Relaxed structures from a DFT study of interstitial Mn in BN (P63/mmc)

They can include metastable forms and reference structures, such as a clean host or a free molecule. Learned potentials proposed many of the starting structures, and made any amorphous part.

A periodic cell (B48MnN48, charge +3, net moment 2 μB), relaxed in r2SCAN+rVV10 with forces of up to 0.15 eV/Å left:
97
Lattice="3.7508 -6.4965 6.5286 -7.5016 0 6.5286 -5.001 -8.662 0" pbc="T T T"
N -3.773 -7.95 1.569
N -6.227 -7.95 1.572
B -2.47 -7.2 1.566
N -2.503 -5.775 1.601
B -1.243 -5.055 1.6
N -1.251 -3.606 1.608
B 0.001 -2.922 1.588
N 0.001 -1.423 1.603
N -5.001 -5.76 1.746
B -3.742 -5.04 1.677
N -3.752 -3.608 1.675
B -2.508 -2.898 1.671
N -2.514 -1.45 1.721
B -3.704 -9.414 1.755
B -5 -7.161 1.785
B -1.294 -0.751 1.759
B -7.499 -5.775 4.847
N 1.235 -5.043 4.817
B -6.242 -3.625 4.85
B -3.764 -12.255 4.87
N -2.502 -11.551 4.921
N -5.005 -11.544 4.876
B -7.499 -10.11 4.91
B -5.004 -10.102 4.891
B -2.503 -10.098 4.916
N -8.757 -9.381 4.93
N -6.254 -9.382 4.869
N -3.751 -9.383 4.877
N -1.251 -9.383 4.933
B -8.736 -7.939 4.863
B -6.248 -7.94 4.878
B -3.75 -7.939 4.891
B -1.259 -7.94 4.924
N -7.499 -7.217 4.854
N -5 -7.218 4.857
N -2.501 -7.218 4.893
N 0.003 -7.217 4.94
B -4.997 -5.775 4.88
B -2.504 -5.774 4.897
B -0.02 -5.772 4.879
N -6.25 -5.054 4.856
N -3.751 -5.052 4.896
N -1.254 -5.051 4.887
B -3.746 -3.613 4.913
B -1.254 -3.608 4.891
N -5.006 -2.884 4.923
N -2.503 -2.885 4.909
B -4.973 -1.461 4.956
Mn 3.75 -6.495 6.527
B -3.78 -13.696 8.098
N -6.25 -12.271 8.144
N -3.747 -12.273 8.131
B -5.007 -11.543 8.141
N -8.755 -7.939 8.113
B -7.494 -7.216 8.13
N -7.502 -5.773 8.121
N 0.004 -5.776 8.124
B -6.25 -5.058 8.137
B -1.255 -5.047 8.144
N -6.252 -3.605 8.132
B -7.498 -11.548 8.162
B -2.511 -11.533 8.204
N -9.987 -10.113 8.236
N -7.499 -10.105 8.165
N -5.001 -10.105 8.158
N -2.503 -10.103 8.198
B -8.733 -9.384 8.174
B -6.248 -9.383 8.157
B -3.755 -9.381 8.174
B -1.254 -9.381 8.207
N -6.252 -7.939 8.161
N -3.753 -7.938 8.197
N -1.254 -7.939 8.201
B -5.003 -7.217 8.163
B -2.505 -7.217 8.176
B -0.017 -7.217 8.191
N -5.002 -5.773 8.177
N -2.499 -5.775 8.185
B -3.749 -5.054 8.163
N -3.748 -3.611 8.177
B -4.99 -2.901 8.182
B -7.459 -14.406 11.294
N -6.24 -13.707 11.333
N -3.751 -9.397 11.308
B -3.753 -7.995 11.269
B -5.049 -5.742 11.298
B -6.245 -12.258 11.383
N -7.502 -11.551 11.446
N -5.001 -11.548 11.379
B -5.01 -10.117 11.377
N -8.754 -13.733 11.451
B -8.754 -12.235 11.466
B -7.51 -10.101 11.453
N -6.25 -9.382 11.453
B -6.283 -7.957 11.488
N -4.98 -7.206 11.485
N -2.526 -7.207 11.482

A periodic cell (B48MnN48, charge +3, net moment 4 μB), relaxed in r2SCAN+rVV10 with forces of up to 0.15 eV/Å left:
97
Lattice="3.7508 -6.4965 6.5286 -7.5016 0 6.5286 -5.001 -8.662 0" pbc="T T T"
B -1.249 -5.055 1.645
B -2.478 -7.206 1.735
N -2.501 -5.775 1.699
B -3.744 -5.045 1.73
N -3.752 -3.609 1.688
N -1.252 -3.607 1.661
B -2.507 -2.896 1.71
B 0.001 -2.915 1.668
N 0.001 -1.434 1.742
N -6.245 -7.944 1.764
N -3.752 -7.943 1.823
N -5.001 -5.766 1.801
N -2.51 -1.448 1.784
B -3.71 -9.402 1.904
B -4.996 -7.178 1.91
B -1.289 -0.743 1.885
N 1.24 -5.046 4.742
B -3.759 -12.261 4.849
B -8.74 -7.939 4.834
N -0.001 -7.215 4.847
B -0.015 -5.773 4.825
B -6.248 -3.619 4.827
B -4.978 -1.457 4.845
N -2.502 -11.551 4.892
N -5.002 -11.546 4.902
B -7.503 -10.111 4.919
B -5 -10.104 4.932
B -2.5 -10.101 4.926
N -8.754 -9.38 4.88
N -6.253 -9.386 4.915
N -3.749 -9.382 4.923
N -1.25 -9.383 4.922
B -6.251 -7.943 4.923
B -3.752 -7.937 4.943
B -1.255 -7.94 4.911
N -7.499 -7.218 4.88
N -5.003 -7.216 4.921
N -2.501 -7.22 4.936
B -7.502 -5.774 4.865
B -4.999 -5.771 4.921
B -2.506 -5.776 4.929
N -6.252 -5.053 4.88
N -1.255 -5.054 4.898
N -3.751 -5.049 4.933
B -3.749 -3.609 4.918
B -1.251 -3.611 4.912
N -5.005 -2.886 4.875
N -2.5 -2.889 4.929
Mn -1.25 -15.157 6.527
N -6.253 -12.268 8.125
B -7.502 -11.546 8.141
B -5.004 -11.547 8.136
N -5.002 -10.107 8.121
B -6.247 -9.38 8.125
B -3.754 -9.385 8.132
N -6.252 -7.936 8.117
N -3.75 -7.94 8.133
B -7.498 -7.217 8.143
B -5.001 -7.219 8.11
B -2.502 -7.214 8.13
N -7.503 -5.773 8.132
N -5.003 -5.774 8.13
N -2.5 -5.771 8.139
B -6.253 -5.055 8.128
B -3.752 -5.053 8.121
B -1.251 -5.046 8.135
B -3.774 -13.7 8.209
N -3.748 -12.271 8.179
B -2.505 -11.538 8.227
N -7.498 -10.103 8.155
N -2.502 -10.104 8.174
B -8.738 -9.383 8.228
B -1.251 -9.382 8.189
N -8.752 -7.941 8.206
N -1.254 -7.939 8.174
B -0.013 -7.217 8.22
N 0.001 -5.776 8.174
N -6.251 -3.606 8.162
N -3.751 -3.61 8.152
B -4.994 -2.896 8.204
N -9.993 -10.111 8.312
B -3.757 -7.978 11.144
B -5.043 -5.754 11.15
B -7.464 -14.414 11.169
N -5.001 -7.213 11.232
N -8.753 -13.722 11.311
N -6.242 -13.709 11.27
B -6.246 -12.26 11.344
B -5.009 -10.111 11.324
N -3.752 -9.39 11.252
B -6.275 -7.95 11.319
N -2.507 -7.213 11.29
B -8.753 -12.242 11.385
N -7.501 -11.549 11.392
N -5.001 -11.547 11.366
B -7.504 -10.101 11.409
N -6.252 -9.381 11.355

A periodic cell (B48MnN48, charge +1), relaxed in r2SCAN+rVV10 with forces of up to 0.11 eV/Å left:
97
Lattice="3.7508 -6.4965 6.5286 -7.5016 0 6.5286 -5.001 -8.662 0" pbc="T T T"
N -6.245 -7.943 1.613
N -3.758 -7.943 1.614
B -2.483 -7.208 1.595
N -2.502 -5.773 1.604
B -1.246 -5.055 1.607
B -3.751 -5.045 1.635
N -3.752 -3.608 1.647
N -1.25 -3.608 1.606
B -2.506 -2.89 1.638
B 0.001 -2.905 1.595
N 0.001 -1.435 1.614
B -3.722 -9.398 1.663
B -5.001 -7.186 1.662
N -5.003 -5.757 1.653
N -2.515 -1.451 1.658
B -1.277 -0.736 1.664
B -3.761 -12.263 4.889
N -5.006 -11.544 4.883
N -2.503 -11.549 4.918
B -7.499 -10.106 4.904
B -5.005 -10.103 4.895
B -2.503 -10.101 4.911
N -8.754 -9.383 4.917
N -6.253 -9.38 4.89
N -3.753 -9.384 4.893
N -1.251 -9.383 4.917
B -8.743 -7.938 4.887
B -6.249 -7.937 4.889
B -3.747 -7.94 4.893
B -1.255 -7.94 4.907
N -7.499 -7.217 4.873
N -4.997 -7.222 4.882
N -2.499 -7.215 4.888
N 0 -7.216 4.916
B -7.5 -5.774 4.874
B -5.001 -5.779 4.886
B -2.506 -5.772 4.888
B -0.011 -5.769 4.888
N -6.249 -5.056 4.879
N -3.755 -5.051 4.889
N -1.257 -5.051 4.883
N 1.234 -5.042 4.867
B -6.25 -3.619 4.888
B -3.75 -3.61 4.903
B -1.255 -3.607 4.887
N -5.004 -2.886 4.917
N -2.503 -2.885 4.899
B -4.986 -1.453 4.93
Mn 3.749 -6.495 6.527
B -3.768 -13.704 8.123
N -3.75 -12.271 8.137
N -8.752 -7.94 8.136
B -7.498 -7.217 8.147
N -7.5 -5.774 8.139
N 0 -5.776 8.138
B -6.249 -5.054 8.144
N -6.25 -3.607 8.135
N -6.251 -12.272 8.155
B -7.499 -11.549 8.166
B -5.004 -11.547 8.152
B -2.503 -11.538 8.165
N -9.986 -10.113 8.183
N -7.495 -10.106 8.17
N -5 -10.106 8.165
N -2.504 -10.1 8.174
B -8.74 -9.387 8.164
B -6.247 -9.382 8.166
B -3.754 -9.38 8.168
B -1.253 -9.383 8.18
N -6.252 -7.938 8.168
N -3.752 -7.938 8.172
N -1.255 -7.94 8.181
B -5.001 -7.218 8.162
B -2.503 -7.217 8.166
B -0.01 -7.221 8.168
N -5.002 -5.774 8.162
N -2.501 -5.774 8.164
B -3.75 -5.054 8.159
B -1.253 -5.051 8.15
N -3.747 -3.612 8.17
B -4.992 -2.892 8.163
B -7.476 -14.419 11.39
N -8.754 -13.722 11.439
N -6.237 -13.706 11.397
B -6.247 -12.267 11.417
N -7.502 -11.549 11.449
N -5.001 -11.549 11.408
B -7.506 -10.102 11.448
B -5.003 -10.112 11.418
N -3.751 -9.4 11.399
B -3.751 -7.971 11.391
N -4.994 -7.213 11.438
N -2.509 -7.212 11.441
B -5.031 -5.758 11.389
B -8.754 -12.251 11.458
N -6.251 -9.382 11.45
B -6.269 -7.947 11.457

A periodic cell (B48MnN48, charge +1, net moment 2 μB), relaxed in r2SCAN+rVV10 with forces of up to 0.12 eV/Å left:
97
Lattice="3.7508 -6.4965 6.5286 -7.5016 0 6.5286 -5.001 -8.662 0" pbc="T T T"
N -3.757 -7.942 1.641
B -2.481 -7.207 1.596
N -2.5 -5.773 1.594
B -1.244 -5.054 1.593
B -3.75 -5.046 1.637
N -3.75 -3.608 1.637
N -1.249 -3.607 1.602
B -2.505 -2.889 1.64
B 0.001 -2.905 1.605
B -3.719 -9.399 1.71
B -5.013 -7.188 1.737
N -5.002 -5.758 1.69
N -2.513 -1.449 1.693
N 0.002 -1.434 1.651
B -1.281 -0.724 1.742
N -6.26 -7.933 1.819
N -8.751 -9.382 4.842
B -8.743 -7.938 4.849
B -6.248 -3.617 4.845
N -5.001 -2.889 4.836
B -4.985 -1.453 4.79
B -3.762 -12.262 4.891
N -5.005 -11.543 4.897
N -2.503 -11.549 4.92
B -7.5 -10.105 4.881
B -5.005 -10.1 4.913
B -2.505 -10.101 4.925
N -6.253 -9.381 4.902
N -3.752 -9.381 4.91
N -1.253 -9.382 4.934
B -6.251 -7.938 4.9
B -3.753 -7.937 4.915
B -1.257 -7.939 4.925
N -7.5 -7.215 4.88
N -5.002 -7.217 4.904
N -2.502 -7.216 4.907
N -0.002 -7.216 4.926
B -7.501 -5.773 4.881
B -5 -5.774 4.892
B -2.506 -5.772 4.902
B -0.014 -5.77 4.892
N -6.25 -5.055 4.876
N -3.752 -5.051 4.892
N -1.256 -5.05 4.896
N 1.233 -5.042 4.851
B -3.749 -3.609 4.873
B -1.255 -3.606 4.894
N -2.502 -2.884 4.884
Mn 3.75 -6.495 6.527
N -8.751 -7.941 8.127
N -6.25 -7.94 8.146
N -3.75 -7.941 8.15
B -7.496 -7.218 8.129
B -4.998 -7.22 8.139
N -7.5 -5.775 8.12
N -5.001 -5.776 8.143
B -6.248 -5.055 8.129
B -3.748 -5.056 8.141
N -6.249 -3.607 8.134
N -6.251 -12.272 8.169
N -3.752 -12.268 8.218
B -7.498 -11.551 8.16
B -5.004 -11.547 8.18
B -2.505 -11.539 8.209
N -9.986 -10.114 8.202
N -7.496 -10.107 8.157
N -5.001 -10.106 8.162
N -2.502 -10.101 8.178
B -8.739 -9.387 8.162
B -6.247 -9.383 8.152
B -3.753 -9.383 8.161
B -1.252 -9.383 8.173
N -1.254 -7.941 8.173
B -2.502 -7.218 8.154
B -0.01 -7.219 8.204
N -2.5 -5.775 8.152
N -0.002 -5.775 8.211
B -1.252 -5.052 8.173
N -3.748 -3.614 8.156
B -4.991 -2.894 8.163
B -3.769 -13.703 8.264
N -2.493 -7.223 11.234
B -7.472 -14.432 11.312
B -3.74 -7.969 11.317
B -5.034 -5.757 11.344
N -8.754 -13.722 11.403
N -6.239 -13.707 11.361
B -8.754 -12.252 11.448
B -6.248 -12.268 11.413
N -5.002 -11.549 11.416
B -5.003 -10.111 11.417
N -3.752 -9.399 11.364
N -4.996 -7.214 11.413
N -7.504 -11.549 11.452
B -7.508 -10.103 11.461
N -6.253 -9.383 11.46
B -6.271 -7.949 11.458

A periodic cell (B48MnN48, charge +1, net moment 4 μB), relaxed in r2SCAN+rVV10 with forces of up to 0.13 eV/Å left:
97
Lattice="3.7508 -6.4965 6.5286 -7.5016 0 6.5286 -5.001 -8.662 0" pbc="T T T"
B -1.25 -5.053 1.633
B -2.485 -7.212 1.712
N -5.001 -5.761 1.725
N -2.502 -5.776 1.66
B -3.75 -5.046 1.678
N -3.753 -3.607 1.65
N -1.25 -3.607 1.659
B -2.505 -2.892 1.682
B 0.002 -2.901 1.703
N -2.513 -1.45 1.74
N -6.255 -7.942 1.822
N -3.747 -7.947 1.81
B -5.005 -7.192 1.798
N 0.004 -1.443 1.807
B -1.279 -0.732 1.844
B -3.717 -9.401 1.886
N 1.235 -5.043 4.739
B -3.758 -12.261 4.837
B -0.014 -5.773 4.824
B -4.987 -1.451 4.81
N -5.005 -11.548 4.899
N -2.502 -11.549 4.868
B -7.501 -10.106 4.911
B -5.003 -10.105 4.936
B -2.501 -10.103 4.919
N -8.752 -9.382 4.864
N -6.252 -9.383 4.934
N -3.751 -9.385 4.933
N -1.25 -9.383 4.92
B -8.744 -7.938 4.852
B -6.25 -7.939 4.934
B -3.75 -7.94 4.944
B -1.255 -7.94 4.908
N -7.499 -7.218 4.902
N -4.999 -7.22 4.939
N -2.501 -7.218 4.927
N -0.003 -7.216 4.852
B -7.5 -5.775 4.892
B -5.001 -5.776 4.922
B -2.504 -5.774 4.915
N -6.251 -5.055 4.898
N -3.753 -5.053 4.918
N -1.255 -5.051 4.887
B -6.25 -3.617 4.851
B -3.752 -3.612 4.899
B -1.256 -3.608 4.901
N -5.003 -2.886 4.859
N -2.504 -2.886 4.911
Mn 3.75 -6.496 6.527
N -6.249 -12.271 8.143
N -5 -10.104 8.136
B -6.249 -9.382 8.138
B -3.751 -9.38 8.132
N -6.252 -7.939 8.127
N -3.754 -7.937 8.115
B -7.498 -7.216 8.146
B -5.003 -7.216 8.11
B -2.503 -7.217 8.12
N -7.503 -5.773 8.134
N -5.001 -5.772 8.12
N -2.501 -5.774 8.119
B -6.252 -5.054 8.135
B -3.749 -5.051 8.118
B -1.252 -5.05 8.143
B -3.766 -13.705 8.243
N -3.75 -12.27 8.195
B -7.497 -11.549 8.152
B -5.001 -11.545 8.154
B -2.503 -11.54 8.203
N -7.499 -10.106 8.167
N -2.502 -10.102 8.156
B -8.739 -9.383 8.229
B -1.253 -9.381 8.161
N -8.75 -7.94 8.202
N -1.254 -7.938 8.152
B -0.009 -7.218 8.201
N -0.001 -5.774 8.189
N -6.25 -3.608 8.186
N -3.748 -3.609 8.154
B -4.995 -2.895 8.217
N -9.988 -10.113 8.315
B -7.474 -14.425 11.21
N -8.757 -13.714 11.247
N -5.006 -7.21 11.244
N -2.498 -7.215 11.231
B -5.036 -5.755 11.168
N -6.24 -13.707 11.313
N -3.751 -9.396 11.329
B -3.748 -7.964 11.256
B -6.268 -7.944 11.341
B -8.754 -12.255 11.351
B -6.247 -12.265 11.371
N -7.503 -11.549 11.394
N -5 -11.549 11.403
B -7.503 -10.103 11.421
B -5.002 -10.11 11.375
N -6.251 -9.38 11.393

A periodic cell (B48MnN48, charge -1, net moment 2 μB), relaxed in r2SCAN+rVV10:
97
Lattice="3.7508 -6.4965 6.5286 -7.5016 0 6.5286 -5.001 -8.662 0" pbc="T T T"
B -1.251 -5.047 1.635
B -3.737 -9.386 1.671
B -4.998 -7.205 1.686
B -2.499 -7.217 1.689
N -5.001 -5.754 1.661
N -2.499 -5.771 1.655
B -3.753 -5.047 1.653
N -3.755 -3.607 1.652
N -1.25 -3.605 1.655
B -2.506 -2.884 1.68
B 0.003 -2.881 1.674
N -2.524 -1.454 1.734
B -1.264 -0.728 1.714
N -6.25 -7.934 1.809
N -3.742 -7.934 1.792
N 0.005 -1.443 1.803
N 1.228 -5.036 4.821
B -5.004 -1.44 4.844
B -3.759 -12.267 4.865
N -5.007 -11.541 4.898
N -2.502 -11.546 4.876
B -7.504 -10.101 4.914
B -5.003 -10.1 4.916
B -2.5 -10.105 4.907
N -8.752 -9.382 4.904
N -6.252 -9.381 4.935
N -3.749 -9.382 4.927
N -1.248 -9.381 4.915
B -8.749 -7.936 4.906
B -6.248 -7.939 4.92
B -3.748 -7.94 4.916
B -1.246 -7.937 4.913
N -7.496 -7.218 4.917
N -4.997 -7.219 4.924
N -2.498 -7.215 4.916
N 0.001 -7.213 4.89
B -7.499 -5.777 4.902
B -5 -5.777 4.904
B -2.503 -5.771 4.903
B -0.005 -5.765 4.868
N -6.248 -5.059 4.892
N -3.752 -5.05 4.899
N -1.258 -5.047 4.89
B -6.254 -3.615 4.858
B -3.755 -3.605 4.891
B -1.255 -3.603 4.897
N -5.003 -2.886 4.864
N -2.504 -2.883 4.907
Mn 3.62 -6.568 6.527
N -6.248 -12.274 8.142
B -7.496 -11.55 8.142
B -4.997 -11.551 8.146
N -7.493 -10.107 8.15
N -5 -10.107 8.137
N -2.504 -10.099 8.145
B -6.247 -9.382 8.14
B -3.752 -9.381 8.135
N -6.249 -7.938 8.132
N -3.751 -7.939 8.122
B -7.499 -7.215 8.147
B -4.998 -7.216 8.126
B -2.502 -7.216 8.145
N -7.5 -5.771 8.142
N -5.001 -5.773 8.113
N -2.499 -5.773 8.13
B -3.749 -5.054 8.13
B -6.249 -5.047 8.131
N -6.247 -3.606 8.143
N -3.743 -3.612 8.134
B -3.746 -13.715 8.213
N -3.749 -12.27 8.162
B -2.498 -11.543 8.165
N -9.98 -10.114 8.178
B -8.745 -9.385 8.167
B -1.253 -9.382 8.163
N -8.746 -7.938 8.174
N -1.258 -7.941 8.165
B -0.005 -7.224 8.206
N 0.002 -5.776 8.185
B -1.246 -5.057 8.151
B -4.992 -2.886 8.15
N -5.003 -7.216 11.227
N -8.749 -13.706 11.264
N -2.496 -7.217 11.263
B -5.014 -5.765 11.349
B -7.495 -14.431 11.389
N -6.237 -13.708 11.421
B -8.751 -12.27 11.375
B -6.247 -12.273 11.427
N -4.997 -11.553 11.425
N -7.498 -11.547 11.426
B -7.496 -10.104 11.437
B -4.995 -10.111 11.399
N -6.247 -9.383 11.419
N -3.749 -9.407 11.35
B -3.752 -7.953 11.352
B -6.247 -7.936 11.379

A periodic cell (B48MnN48, charge -1, net moment 4 μB), relaxed in r2SCAN+rVV10 with forces of up to 0.13 eV/Å left:
97
Lattice="3.7508 -6.4965 6.5286 -7.5016 0 6.5286 -5.001 -8.662 0" pbc="T T T"
Mn -4.977 -8.641 0.022
N -3.758 -3.61 1.647
B -3.737 -9.364 1.738
B -4.98 -7.221 1.722
N -5.001 -5.761 1.709
N -2.497 -5.767 1.73
B -3.754 -5.053 1.695
B -1.253 -5.05 1.664
N -1.253 -3.606 1.667
B -2.51 -2.89 1.672
B -0.001 -2.886 1.707
N -2.523 -1.455 1.706
N -6.263 -7.943 1.843
N -0.004 -1.448 1.835
B -1.273 -0.734 1.794
B -2.494 -7.214 1.851
N -3.717 -7.922 2.03
N -2.508 -11.539 4.839
N 1.233 -5.038 4.8
B -6.251 -3.62 4.839
N -5.001 -2.898 4.83
B -5.003 -1.452 4.753
B -3.757 -12.261 4.852
N -5.006 -11.541 4.915
B -7.508 -10.101 4.908
B -5.003 -10.098 4.938
B -2.503 -10.1 4.905
N -8.756 -9.384 4.861
N -6.254 -9.382 4.945
N -1.249 -9.379 4.909
B -8.758 -7.935 4.873
B -6.251 -7.938 4.94
B -3.749 -7.937 4.941
B -1.248 -7.936 4.93
N -7.5 -7.22 4.917
N 0.003 -7.213 4.889
B -7.503 -5.779 4.899
B -5 -5.779 4.923
B -2.501 -5.774 4.944
B -0.004 -5.766 4.874
N -6.25 -5.061 4.9
N -3.751 -5.055 4.925
N -1.254 -5.047 4.92
B -3.753 -3.611 4.894
B -1.253 -3.603 4.914
N -2.503 -2.885 4.908
N -3.751 -9.379 4.953
N -5.001 -7.219 4.957
N -2.496 -7.215 4.972
N -6.25 -12.273 8.132
B -4.999 -11.553 8.145
B -7.5 -11.549 8.125
N -7.497 -10.106 8.148
N -5.002 -10.108 8.129
N -2.506 -10.105 8.142
B -6.25 -9.383 8.132
B -3.753 -9.383 8.123
B -1.255 -9.385 8.144
N -6.25 -7.939 8.122
N -3.755 -7.94 8.104
N -1.259 -7.943 8.121
B -5.002 -7.216 8.104
B -2.505 -7.217 8.119
N -5.002 -5.772 8.103
N -2.502 -5.774 8.106
B -3.75 -5.051 8.118
B -1.251 -5.056 8.141
B -6.251 -5.048 8.135
N -3.747 -3.608 8.109
B -3.755 -13.719 8.245
N -3.751 -12.274 8.181
B -2.495 -11.55 8.186
N -9.986 -10.109 8.228
B -8.747 -9.383 8.209
N -8.742 -7.938 8.247
B -7.502 -7.218 8.168
B -0.011 -7.225 8.175
N -7.499 -5.771 8.163
N -0.003 -5.779 8.177
N -6.25 -3.604 8.164
B -4.995 -2.88 8.164
N -8.767 -13.688 11.113
N -2.49 -7.243 11.131
B -3.738 -7.962 11.23
N -5.002 -7.218 11.227
B -5.011 -5.751 11.241
B -8.76 -12.265 11.269
N -3.751 -9.405 11.312
B -7.514 -14.44 11.429
N -6.24 -13.707 11.371
B -6.251 -12.28 11.375
N -5 -11.552 11.4
N -7.503 -11.546 11.361
B -7.501 -10.108 11.405
B -5 -10.114 11.368
N -6.25 -9.382 11.385
B -6.251 -7.939 11.352

A periodic cell (B48MnN48, net moment 3 μB), relaxed in r2SCAN+rVV10:
97
Lattice="3.7508 -6.4965 6.5286 -7.5016 0 6.5286 -5.001 -8.662 0" pbc="T T T"
N -2.502 -5.774 1.648
B -1.251 -5.054 1.635
N -3.754 -3.607 1.644
B -3.733 -9.397 1.733
B -5.002 -7.197 1.733
B -2.493 -7.214 1.684
N -5.003 -5.757 1.686
B -3.753 -5.047 1.659
N -1.253 -3.612 1.658
B -2.506 -2.888 1.665
B 0 -2.9 1.695
N -2.517 -1.451 1.694
B -1.267 -0.733 1.739
N -6.259 -7.937 1.793
N -3.745 -7.938 1.784
N 0.001 -1.455 1.795
N 1.232 -5.04 4.841
B -4.994 -1.449 4.829
B -3.761 -12.264 4.875
N -5.009 -11.544 4.905
N -2.505 -11.546 4.875
B -7.504 -10.106 4.902
B -5.005 -10.102 4.917
B -2.502 -10.103 4.906
N -8.752 -9.382 4.873
N -6.255 -9.384 4.92
N -3.752 -9.384 4.924
N -1.251 -9.382 4.907
B -8.747 -7.936 4.869
B -6.25 -7.941 4.913
B -3.75 -7.941 4.923
B -1.25 -7.939 4.909
N -7.497 -7.219 4.898
N -4.999 -7.221 4.92
N -2.5 -7.219 4.919
N -0.001 -7.214 4.884
B -7.5 -5.776 4.892
B -5.001 -5.779 4.908
B -2.507 -5.776 4.911
B -0.009 -5.768 4.877
N -6.249 -5.059 4.895
N -3.754 -5.053 4.906
N -1.259 -5.052 4.901
B -6.253 -3.618 4.867
B -3.754 -3.61 4.895
B -1.255 -3.608 4.905
N -5.004 -2.889 4.868
N -2.504 -2.888 4.905
Mn 3.75 -6.495 6.527
N -6.248 -12.269 8.149
B -7.498 -11.548 8.149
N -4.999 -10.104 8.147
B -6.246 -9.381 8.143
B -3.752 -9.377 8.146
N -6.253 -7.937 8.134
N -3.754 -7.935 8.133
B -7.503 -7.218 8.145
B -5.003 -7.215 8.131
B -2.503 -7.215 8.14
N -7.502 -5.775 8.147
N -5.001 -5.773 8.13
N -2.498 -5.773 8.133
B -6.251 -5.054 8.148
B -3.748 -5.054 8.137
N -3.744 -3.613 8.149
B -3.759 -13.708 8.224
N -3.749 -12.267 8.186
B -4.999 -11.546 8.159
B -2.5 -11.538 8.186
N -9.985 -10.116 8.213
N -7.493 -10.105 8.153
N -2.504 -10.098 8.158
B -8.744 -9.389 8.177
B -1.252 -9.38 8.161
N -8.752 -7.943 8.17
N -1.256 -7.938 8.156
B -0.006 -7.22 8.185
N -0.001 -5.775 8.18
B -1.249 -5.05 8.152
N -6.248 -3.61 8.178
B -4.992 -2.892 8.179
B -7.486 -14.424 11.315
N -8.753 -13.702 11.258
B -3.751 -7.959 11.321
N -5.008 -7.219 11.27
N -2.493 -7.22 11.261
B -5.02 -5.76 11.321
N -6.236 -13.705 11.36
B -8.753 -12.256 11.358
B -6.247 -12.268 11.389
N -7.5 -11.545 11.396
N -4.998 -11.549 11.409
B -7.501 -10.102 11.418
B -4.999 -10.11 11.395
N -6.25 -9.382 11.406
N -3.75 -9.4 11.368
B -6.26 -7.942 11.37

A periodic cell (B48MnN48, charge +2, net moment 5 μB), relaxed in r2SCAN+rVV10 with forces of up to 0.13 eV/Å left:
97
Lattice="3.7508 -6.4965 6.5286 -7.5016 0 6.5286 -5.001 -8.662 0" pbc="T T T"
B -2.479 -7.207 1.732
N -2.5 -5.775 1.697
B -1.246 -5.055 1.655
B -3.744 -5.045 1.729
N -3.75 -3.609 1.685
N -1.249 -3.608 1.685
B -2.503 -2.896 1.721
B 0.002 -2.909 1.714
N -6.246 -7.942 1.804
N -3.756 -7.942 1.817
N -5.002 -5.763 1.8
N -2.509 -1.448 1.79
N 0 -1.436 1.805
B -3.714 -9.403 1.919
B -5.001 -7.177 1.923
B -1.285 -0.741 1.914
N 1.24 -5.046 4.739
B -3.757 -12.26 4.841
B -8.742 -7.941 4.834
N 0 -7.217 4.848
B -0.014 -5.774 4.827
B -6.245 -3.618 4.824
B -4.982 -1.455 4.818
N -5.002 -11.548 4.907
N -2.501 -11.549 4.871
B -7.5 -10.108 4.924
B -5.003 -10.105 4.944
B -2.501 -10.101 4.922
N -8.754 -9.383 4.871
N -6.253 -9.382 4.931
N -3.752 -9.383 4.934
N -1.25 -9.383 4.915
B -6.252 -7.938 4.938
B -1.256 -7.94 4.907
N -7.503 -7.216 4.892
N -5.002 -7.218 4.936
N -2.501 -7.217 4.932
B -7.502 -5.773 4.873
B -5.001 -5.773 4.93
B -2.503 -5.773 4.928
N -6.252 -5.052 4.889
N -3.752 -5.052 4.934
N -1.251 -5.052 4.898
B -3.748 -3.612 4.916
B -1.253 -3.609 4.916
N -5.002 -2.886 4.864
N -2.502 -2.886 4.93
B -3.75 -7.938 4.952
Mn -1.25 -15.156 6.527
N -6.251 -12.27 8.123
B -7.5 -11.548 8.137
B -5.006 -11.544 8.137
N -5.001 -10.104 8.119
B -6.25 -9.383 8.126
B -3.752 -9.383 8.124
N -6.252 -7.939 8.122
N -3.751 -7.939 8.118
B -7.497 -7.217 8.146
B -5.002 -7.218 8.102
B -2.501 -7.218 8.116
N -7.502 -5.774 8.139
N -5.001 -5.773 8.12
N -2.5 -5.775 8.123
B -6.251 -5.056 8.132
B -3.75 -5.052 8.11
B -1.253 -5.048 8.13
N -3.751 -3.609 8.147
B -3.771 -13.701 8.236
N -3.751 -12.271 8.19
B -2.508 -11.539 8.23
N -7.502 -10.105 8.156
N -2.5 -10.105 8.165
B -8.739 -9.382 8.227
B -1.251 -9.384 8.18
N -8.753 -7.939 8.206
N -1.25 -7.94 8.162
B -0.011 -7.216 8.22
N 0.002 -5.774 8.183
N -6.252 -3.607 8.183
B -4.995 -2.896 8.212
N -9.993 -10.111 8.314
B -7.467 -14.416 11.139
B -3.752 -7.98 11.131
B -5.039 -5.753 11.135
N -8.753 -13.72 11.248
N -4.996 -7.214 11.237
N -6.243 -13.709 11.264
B -6.25 -12.26 11.333
B -8.754 -12.248 11.34
B -5.009 -10.112 11.325
N -3.751 -9.393 11.254
B -6.273 -7.949 11.322
N -2.507 -7.214 11.25
N -7.504 -11.549 11.369
N -5.003 -11.548 11.369
B -7.507 -10.102 11.399
N -6.252 -9.382 11.357
